Relaxed structures: GeSi4C4Sn

Biaxial strain was applied to GeSi4C4Sn in the (11-20) plane. Positive strain is tensile. Indices refer to the conventional cell of the ordered crystal (P3m1). The atoms and the rest of the lattice relaxed, so that the only stress is the imposed one.

GeSi4C4Sn (P3m1), -1.6% biaxial strain in the (11-20) plane, relaxed in PBE (GPAW):
{"group": "Cm", "cell": {"a": 5.635, "b": 3.351, "c": 13.962, "beta": 90.0}, "sites": [["C", "2a", 0.0056, 0, 0.0258], ["C", "2a", 0.1696, 0.5, 0.8501], ["C", "2a", 0.3334, 0, 0.6762], ["C", "2a", 0.499, 0.5, 0.4565], ["Ge", "2a", 0.16, 0.5, 0.2507], ["Si", "2a", 0.0014, 0, 0.1606], ["Si", "2a", 0.1633, 0.5, 0.4211], ["Si", "2a", 0.1706, 0.5, 0.9845], ["Si", "2a", 0.3348, 0, 0.8086], ["Sn", "2a", 0.4956, 0.5, 0.6158]]}

GeSi4C4Sn (P3m1), -0.8% biaxial strain in the (11-20) plane, relaxed in PBE (GPAW):
{"group": "Cm", "cell": {"a": 5.681, "b": 3.323, "c": 14.075, "beta": 90.0}, "sites": [["C", "2a", 0.0023, 0, 0.0256], ["C", "2a", 0.1678, 0.5, 0.8502], ["C", "2a", 0.3332, 0, 0.6767], ["C", "2a", 0.4995, 0.5, 0.4569], ["Ge", "2a", 0.1645, 0.5, 0.2511], ["Si", "2a", 0.0009, 0, 0.1598], ["Si", "2a", 0.1652, 0.5, 0.4215], ["Si", "2a", 0.1682, 0.5, 0.9839], ["Si", "2a", 0.3338, 0, 0.8084], ["Sn", "2a", 0.4979, 0.5, 0.6159]]}

GeSi4C4Sn (P3m1), +0.8% biaxial strain in the (11-20) plane, relaxed in PBE (GPAW):
{"group": "Cm", "cell": {"a": 5.773, "b": 3.293, "c": 14.302, "beta": 90.0}, "sites": [["C", "2a", 0.0018, 0, 0.9744], ["C", "2a", 0.1665, 0.5, 0.3225], ["C", "2a", 0.3341, 0, 0.1495], ["C", "2a", 0.4996, 0.5, 0.5427], ["Ge", "2a", 0.3317, 0, 0.7493], ["Si", "2a", 0.0008, 0, 0.841], ["Si", "2a", 0.1671, 0.5, 0.1919], ["Si", "2a", 0.3322, 0, 0.5785], ["Si", "2a", 0.3347, 0, 0.0166], ["Sn", "2a", 0.4981, 0.5, 0.3837]]}

GeSi4C4Sn (P3m1), +1.6% biaxial strain in the (11-20) plane, relaxed in PBE (GPAW):
{"group": "Cm", "cell": {"a": 5.819, "b": 3.282, "c": 14.416, "beta": 90.0}, "sites": [["C", "2a", 0.003, 0, 0.9744], ["C", "2a", 0.1664, 0.5, 0.3222], ["C", "2a", 0.3347, 0, 0.1493], ["C", "2a", 0.4993, 0.5, 0.5425], ["Ge", "2a", 0.3304, 0, 0.7497], ["Si", "2a", 0.0017, 0, 0.8412], ["Si", "2a", 0.1675, 0.5, 0.1919], ["Si", "2a", 0.3314, 0, 0.5786], ["Si", "2a", 0.3358, 0, 0.0168], ["Sn", "2a", 0.4965, 0.5, 0.3834]]}

GeSi4C4Sn (P3m1), +1.6% biaxial strain in the (11-20) plane, other dimensions held, relaxed in PBE (GPAW):
{"group": "Cm", "cell": {"a": 5.819, "b": 3.307, "c": 14.416, "beta": 90.0}, "sites": [["C", "2a", 0.0021, 0, 0.9743], ["C", "2a", 0.1665, 0.5, 0.3223], ["C", "2a", 0.3343, 0, 0.1493], ["C", "2a", 0.4994, 0.5, 0.5425], ["Ge", "2a", 0.3312, 0, 0.75], ["Si", "2a", 0.0011, 0, 0.841], ["Si", "2a", 0.1673, 0.5, 0.1919], ["Si", "2a", 0.3319, 0, 0.5786], ["Si", "2a", 0.3351, 0, 0.0168], ["Sn", "2a", 0.4977, 0.5, 0.3832]]}
